Relaxed structures: Zr2C

Films of Zr2C with (11-20) faces were cut to different thicknesses. Each has the bulk's composition, and bare surfaces. The in-plane lattice was held at the bulk's, and all atoms relaxed.

Zr2C (R-3m), relaxed in r2SCAN:
{"group": "R-3m", "cell": {"a": 3.339, "c": 16.159}, "sites": [["C", "3a", 0, 0, 0], ["Zr", "6c", 0, 0, 0.2558]]}

Zr2C (R-3m), relaxed in r2SCAN+rVV10:
{"group": "R-3m", "cell": {"a": 3.331, "c": 16.097}, "sites": [["C", "3a", 0, 0, 0], ["Zr", "6c", 0, 0, 0.2554]]}

The (11-20) surface of Zr2C (R-3m), 5.0 Å film, relaxed in r2SCAN:
9
Lattice="5.721 -0.0015 0 -1.9475 5.4458 0 0 0 16.307" pbc="T T F"
Zr 0.711 1.37 6.531
Zr 3.068 4.08 6.531
C -0.971 2.726 6.607
C 0.003 0.004 8.154
Zr 3.793 1.43 8.154
Zr -0.014 4.021 8.153
C -0.971 2.727 9.7
Zr 0.711 1.371 9.777
Zr 3.068 4.081 9.776

The (11-20) surface of Zr2C (R-3m), 5.0 Å film, relaxed in PBEsol:
9
Lattice="5.6587 -0.0012 0 -1.9261 5.3864 0 0 0 16.307" pbc="T T F"
Zr 0.722 1.353 6.557
C -0.96 2.697 6.613
Zr 3.017 4.038 6.558
C 0.003 0.003 8.154
Zr 3.75 1.409 8.153
Zr -0.011 3.983 8.154
Zr 0.721 1.355 9.749
C -0.961 2.697 9.694
Zr 3.016 4.039 9.75

The (11-20) surface of Zr2C (R-3m), 5.0 Å film, relaxed in r2SCAN+rVV10:
9
Lattice="5.6994 -0.0046 0 -1.9431 5.4335 0 0 0 16.307" pbc="T T F"
Zr 0.715 1.366 6.529
Zr 3.048 4.07 6.529
C -0.969 2.72 6.607
C 0.003 0.004 8.154
Zr 3.775 1.422 8.153
Zr -0.013 4.014 8.154
C -0.969 2.72 9.7
Zr 0.714 1.366 9.778
Zr 3.047 4.07 9.778

The (11-20) surface of Zr2C (R-3m), 6.6 Å film, relaxed in r2SCAN:
12
Lattice="5.721 -0.0015 0 -1.9475 5.4458 0 0 0 17.9591" pbc="T T F"
Zr 0.705 1.413 6.492
Zr 3.067 4.042 6.497
C 4.743 2.723 6.592
C 0.003 0.005 8.084
Zr 3.861 1.423 8.208
Zr -0.083 4.027 8.203
Zr 0.893 1.307 9.751
Zr 2.89 4.149 9.756
C -0.97 2.727 9.875
C 0.011 0.007 11.367
Zr 4.05 1.317 11.467
Zr -0.26 4.134 11.462

The (11-20) surface of Zr2C (R-3m), 6.6 Å film, relaxed in PBEsol:
12
Lattice="5.6587 -0.0012 0 -1.9261 5.3864 0 0 0 17.9591" pbc="T T F"
Zr 0.721 1.382 6.534
Zr 3.012 4.005 6.538
C -0.961 2.697 6.603
C 0.002 0.004 8.109
Zr 3.816 1.404 8.202
Zr -0.078 3.989 8.199
Zr 0.887 1.297 9.757
Zr 2.854 4.098 9.76
C -0.958 2.698 9.85
C 0.005 0.005 11.356
Zr 3.982 1.318 11.425
Zr -0.236 4.082 11.421

The (11-20) surface of Zr2C (R-3m), 6.6 Å film, relaxed in r2SCAN+rVV10:
12
Lattice="5.6994 -0.0046 0 -1.9431 5.4335 0 0 0 17.9591" pbc="T T F"
Zr 0.709 1.406 6.493
Zr 3.043 4.03 6.499
C 4.725 2.713 6.594
C 0.002 0.004 8.087
Zr 3.841 1.415 8.205
Zr -0.081 4.019 8.2
Zr 0.893 1.306 9.754
Zr 2.872 4.135 9.759
C -0.967 2.722 9.872
C 0.01 0.008 11.365
Zr 4.026 1.315 11.466
Zr -0.251 4.124 11.46

The (11-20) surface of Zr2C (R-3m), 8.3 Å film, relaxed in r2SCAN:
15
Lattice="5.721 -0.0015 0 -1.9475 5.4458 0 0 0 19.6111" pbc="T T F"
Zr 0.719 1.405 6.494
Zr 3.067 4.053 6.491
C -0.969 2.728 6.586
C 0.005 0.006 8.095
Zr 3.85 1.408 8.161
Zr -0.067 4.048 8.161
Zr 0.842 1.312 9.806
C -0.969 2.728 9.806
Zr 2.94 4.143 9.805
Zr 3.849 1.407 11.45
C 0.004 0.005 11.516
Zr -0.068 4.047 11.45
C -0.97 2.728 13.025
Zr 0.715 1.401 13.12
Zr 3.063 4.05 13.117

The (11-20) surface of Zr2C (R-3m), 8.3 Å film, relaxed in PBEsol:
15
Lattice="5.6587 -0.0012 0 -1.9261 5.3864 0 0 0 19.6111" pbc="T T F"
Zr 0.73 1.378 6.54
Zr 3.008 4.016 6.542
C -0.96 2.698 6.604
C 0.004 0.005 8.124
Zr 3.801 1.391 8.168
Zr -0.061 4.004 8.168
Zr 0.84 1.301 9.805
C -0.959 2.698 9.806
Zr 2.901 4.095 9.806
Zr 3.802 1.392 11.443
Zr -0.06 4.004 11.443
C 0.005 0.005 11.487
C -0.958 2.699 13.007
Zr 0.733 1.38 13.069
Zr 3.011 4.017 13.071

The (11-20) surface of Zr2C (R-3m), 8.3 Å film, relaxed in r2SCAN+rVV10:
15
Lattice="5.6994 -0.0046 0 -1.9431 5.4335 0 0 0 19.6111" pbc="T T F"
Zr 0.723 1.4 6.496
Zr 3.044 4.041 6.494
C -0.967 2.722 6.589
C 0.005 0.006 8.097
Zr 3.83 1.401 8.162
Zr -0.065 4.04 8.163
Zr 0.843 1.31 9.806
C -0.967 2.722 9.806
Zr 2.922 4.129 9.805
Zr 3.829 1.4 11.448
Zr -0.066 4.039 11.449
C 0.004 0.005 11.514
C -0.968 2.722 13.022
Zr 0.72 1.398 13.117
Zr 3.041 4.039 13.115
